Nb2Si3C3Sn2 (P3m1)

This crystal was built from Ge2Si3C3Sn2 (P3m1; itself made from SiC by substitution) by replacing Ge by Nb.

The DFT code relaxed the cell in rVV10, with the DFT code's soft PAW datasets, plane waves to 420 eV, Gaussian smearing of 0.1 eV. That geometry also served for r2SCAN.

Computing times, on virtual CPUs of a shared Intel Xeon (Granite Rapids) server
Method | k-points | One run
rVV10 | 10×10×2 | 71 s on 1 CPU
r2SCAN | 10×10×2 | 49 s on 1 CPU
One run is the wall time to compute the 10-atom cell from scratch, at fixed geometry with those k-points, plus any analysis of its bands, orbitals and charges, which differs between methods.

A machine-learned potential finds that this structure, once disturbed, distorts and gains at least 208 meV per atom. The density of states is a broadened average over interpolated bands, and can be 20% or more from the value at the Fermi level itself. The formation energy's elemental references include diamond-cubic C. The geometry comes from the rVV10 functional, which tends to make lattice constants too large, by up to about 3%.

Trigonal, P3m1 (No. 156), with a = 3.173 Å, c = 18.149 Å
C 1b (1/3, 2/3, 0.8816), 1b (1/3, 2/3, 0.6065), 1c (2/3, 1/3, 0.7444)
Si 1b (1/3, 2/3, 0.7799), 1a (0, 0, 0.2148), 1c (2/3, 1/3, 0.6396)
Nb 1a (0, 0, 0.3549), 1c (2/3, 1/3, 0.1017)
Sn 1b (1/3, 2/3, 0.4829), 1c (2/3, 1/3, 0.9437)

Property | rVV10 | r2SCAN
Formation energy (eV/atom) | 0.381 | n/a
Volume per atom (Å³) | 15.82 | n/a
Density of states at E_F (states/eV per atom) | 0.67 | 0.61

It has no band gap in rVV10, and the states at the Fermi level are mainly Nb d.

In rVV10 it is unstable against its elements.